Relaxed structures: BiPF10

In BiPF10, every Bi atom was replaced by As or Sb. Each began in the structure of BiPF10, and the atoms and the lattice relaxed within its symmetry.

BiPF10 (P-1), relaxed in PBE+D3(BJ) (GPAW):
{"group": "P-1", "cell": {"a": 5.161, "b": 5.322, "c": 7.336, "alpha": 107.49, "beta": 105.48, "gamma": 99.38}, "sites": [["Bi", "1g", 0, 0.5, 0.5], ["F", "2i", 0.0279, 0.3101, 0.1944], ["F", "2i", 0.1821, 0.1739, 0.9118], ["F", "2i", 0.2144, 0.8474, 0.5047], ["F", "2i", 0.2779, 0.9661, 0.1398], ["F", "2i", 0.3541, 0.4289, 0.6347], ["P", "1a", 0, 0, 0]]}

SbPF10 (P-1), held on the lattice of BiPF10, relaxed in PBE+D3(BJ) (GPAW):
{"group": "P-1", "cell": {"a": 5.16, "b": 5.322, "c": 7.338, "alpha": 107.51, "beta": 105.53, "gamma": 99.32}, "sites": [["F", "2i", 0.0713, 0.2822, 0.2388], ["F", "2i", 0.1806, 0.2013, 0.9308], ["F", "2i", 0.2023, 0.82, 0.4932], ["F", "2i", 0.2721, 0.9193, 0.1006], ["F", "2i", 0.3301, 0.4584, 0.6565], ["P", "1a", 0, 0, 0], ["Sb", "1g", 0, 0.5, 0.5]]}
